Relaxed structures: InAs

A uniaxial stress strained InAs along [11-20]. Positive strain is tensile. The atoms and the rest of the lattice relaxed, so that the only stress is the imposed one.

InAs (P63mc), relaxed in vdW-DF3-opt2 (Quantum ESPRESSO):
{"group": "P6_3mc", "cell": {"a": 4.332, "c": 7.132}, "sites": [["As", "2b", "1/3", "2/3", 0.3746], ["In", "2b", "1/3", "2/3", 0.0008]]}

InAs (P63mc), relaxed in r2SCAN+D3(BJ)-ATM+SOC (our DFT code):
{"group": "P6_3mc", "cell": {"a": 4.292, "c": 7.054}, "sites": [["As", "2b", "1/3", "2/3", 0.3748], ["In", "2b", "1/3", "2/3", 0.0006]]}

InAs (P63mc), -1% uniaxial strain along [11-20], relaxed in r2SCAN (our DFT code):
{"group": "Cmc2_1", "cell": {"a": 4.267, "b": 7.494, "c": 7.094}, "sites": [["As", "4a", 0, 0.3354, 0.1255], ["In", "4a", 0, 0.3329, 0.4991]]}

InAs (P63mc), -1% uniaxial strain along [11-20], relaxed in PBEsol (GPAW):
{"group": "Cmc2_1", "cell": {"a": 4.245, "b": 7.458, "c": 7.059}, "sites": [["As", "4a", 0, 0.3354, 0.1256], ["In", "4a", 0, 0.3331, 0.499]]}

InAs (P63mc), -1% uniaxial strain along [11-20], relaxed in r2SCAN+D3(BJ)-ATM+SOC (our DFT code):
{"group": "Cmc2_1", "cell": {"a": 4.249, "b": 7.462, "c": 7.066}, "sites": [["As", "4a", 0, 0.3356, 0.1256], ["In", "4a", 0, 0.3328, 0.499]]}

InAs (P63mc), -1% uniaxial strain along [11-20], relaxed in HISS (our DFT code):
{"group": "Cmc2_1", "cell": {"a": 4.237, "b": 7.439, "c": 7.041}, "sites": [["As", "4a", 0, 0.3351, 0.1254], ["In", "4a", 0, 0.3332, 0.4992]]}

InAs (P63mc), -1% uniaxial strain along [11-20], relaxed in HSE06 (our DFT code):
{"group": "Cmc2_1", "cell": {"a": 4.269, "b": 7.496, "c": 7.086}, "sites": [["As", "4a", 0, 0.3353, 0.1253], ["In", "4a", 0, 0.333, 0.4993]]}

InAs (P63mc), -1% uniaxial strain along [11-20], relaxed in LDA (CP2K):
{"group": "Cmc2_1", "cell": {"a": 4.223, "b": 7.418, "c": 7.027}, "sites": [["As", "4a", 0, 0.3355, 0.1256], ["In", "4a", 0, 0.333, 0.499]]}

InAs (P63mc), +1% uniaxial strain along [11-20], relaxed in r2SCAN (our DFT code):
{"group": "Cmc2_1", "cell": {"a": 4.354, "b": 7.438, "c": 7.071}, "sites": [["As", "4a", 0, 0.3312, 0.6247], ["In", "4a", 0, 0.3339, 0.9999]]}

InAs (P63mc), +1% uniaxial strain along [11-20], relaxed in PBEsol (GPAW):
{"group": "Cmc2_1", "cell": {"a": 4.331, "b": 7.396, "c": 7.036}, "sites": [["As", "4a", 0, 0.3312, 0.6248], ["In", "4a", 0, 0.3336, 0.9998]]}

InAs (P63mc), +1% uniaxial strain along [11-20], relaxed in r2SCAN+D3(BJ)-ATM+SOC (our DFT code):
{"group": "Cmc2_1", "cell": {"a": 4.335, "b": 7.404, "c": 7.042}, "sites": [["As", "4a", 0, 0.331, 0.6248], ["In", "4a", 0, 0.3339, 0.9998]]}

InAs (P63mc), +1% uniaxial strain along [11-20], relaxed in HISS (our DFT code):
{"group": "Cmc2_1", "cell": {"a": 4.323, "b": 7.387, "c": 7.017}, "sites": [["As", "4a", 0, 0.3315, 0.6246], ["In", "4a", 0, 0.3335, 0]]}

InAs (P63mc), +1% uniaxial strain along [11-20], relaxed in HSE06 (our DFT code):
{"group": "Cmc2_1", "cell": {"a": 4.355, "b": 7.442, "c": 7.062}, "sites": [["As", "4a", 0, 0.3313, 0.6245], ["In", "4a", 0, 0.3337, 0.0001]]}

InAs (P63mc), +1% uniaxial strain along [11-20], relaxed in LDA (CP2K):
{"group": "Cmc2_1", "cell": {"a": 4.308, "b": 7.356, "c": 7.004}, "sites": [["As", "4a", 0, 0.3311, 0.6249], ["In", "4a", 0, 0.3337, 0.9997]]}

InAs (P63mc), +2% uniaxial strain along [11-20], relaxed in r2SCAN (our DFT code):
{"group": "Cmc2_1", "cell": {"a": 4.397, "b": 7.409, "c": 7.06}, "sites": [["As", "4a", 0, 0.3289, 0.6244], ["In", "4a", 0, 0.3344, 0.0002]]}

InAs (P63mc), +2% uniaxial strain along [11-20], relaxed in PBEsol (GPAW):
{"group": "Cmc2_1", "cell": {"a": 4.374, "b": 7.366, "c": 7.023}, "sites": [["As", "4a", 0, 0.3287, 0.6244], ["In", "4a", 0, 0.3343, 0.0002]]}

InAs (P63mc), +2% uniaxial strain along [11-20], relaxed in LDA (VASP):
{"group": "Cmc2_1", "cell": {"a": 4.343, "b": 7.314, "c": 6.977}, "sites": [["As", "4a", 0, 0.3287, 0.6244], ["In", "4a", 0, 0.3343, 0.0002]]}

InAs (P63mc), +2% uniaxial strain along [11-20], relaxed in vdW-DF3-opt2 (Quantum ESPRESSO):
{"group": "Cmc2_1", "cell": {"a": 4.418, "b": 7.441, "c": 7.109}, "sites": [["As", "4a", 0, 0.3284, 0.6246], ["In", "4a", 0, 0.3347, 0]]}

InAs (P63mc), +2% uniaxial strain along [11-20], relaxed in r2SCAN+D3(BJ)-ATM+SOC (our DFT code):
{"group": "Cmc2_1", "cell": {"a": 4.378, "b": 7.375, "c": 7.031}, "sites": [["As", "4a", 0, 0.3286, 0.6244], ["In", "4a", 0, 0.3346, 0.0002]]}

InAs (P63mc), +2% uniaxial strain along [11-20], relaxed in HISS (our DFT code):
{"group": "Cmc2_1", "cell": {"a": 4.366, "b": 7.361, "c": 7.005}, "sites": [["As", "4a", 0, 0.3297, 0.6242], ["In", "4a", 0, 0.3338, 0.0004]]}

InAs (P63mc), +2% uniaxial strain along [11-20], relaxed in HSE06 (our DFT code):
{"group": "Cmc2_1", "cell": {"a": 4.398, "b": 7.414, "c": 7.048}, "sites": [["As", "4a", 0, 0.329, 0.6241], ["In", "4a", 0, 0.3345, 0.0005]]}

InAs (P63mc), +2% uniaxial strain along [11-20], other dimensions held, relaxed in r2SCAN (our DFT code):
{"group": "Cmc2_1", "cell": {"a": 4.397, "b": 7.466, "c": 7.083}, "sites": [["As", "4a", 0, 0.3302, 0.6243], ["In", "4a", 0, 0.3341, 0.0003]]}

InAs (P63mc), +2% uniaxial strain along [11-20], other dimensions held, relaxed in PBEsol (GPAW):
{"group": "Cmc2_1", "cell": {"a": 4.374, "b": 7.427, "c": 7.047}, "sites": [["As", "4a", 0, 0.3304, 0.6243], ["In", "4a", 0, 0.3338, 0.0003]]}

InAs (P63mc), +2% uniaxial strain along [11-20], other dimensions held, relaxed in r2SCAN+D3(BJ)-ATM+SOC (our DFT code):
{"group": "Cmc2_1", "cell": {"a": 4.378, "b": 7.434, "c": 7.054}, "sites": [["As", "4a", 0, 0.3302, 0.6243], ["In", "4a", 0, 0.334, 0.0003]]}

InAs (P63mc), +2% uniaxial strain along [11-20], other dimensions held, relaxed in HISS (our DFT code):
{"group": "Cmc2_1", "cell": {"a": 4.366, "b": 7.413, "c": 7.03}, "sites": [["As", "4a", 0, 0.3307, 0.6242], ["In", "4a", 0, 0.3337, 0.0004]]}

InAs (P63mc), +2% uniaxial strain along [11-20], other dimensions held, relaxed in HSE06 (our DFT code):
{"group": "Cmc2_1", "cell": {"a": 4.398, "b": 7.469, "c": 7.075}, "sites": [["As", "4a", 0, 0.3302, 0.6241], ["In", "4a", 0, 0.3345, 0.0005]]}

InAs (P63mc), +2% uniaxial strain along [11-20], other dimensions held, relaxed in LDA (CP2K):
{"group": "Cmc2_1", "cell": {"a": 4.35, "b": 7.388, "c": 7.016}, "sites": [["As", "4a", 0, 0.3303, 0.6244], ["In", "4a", 0, 0.3339, 0.0002]]}
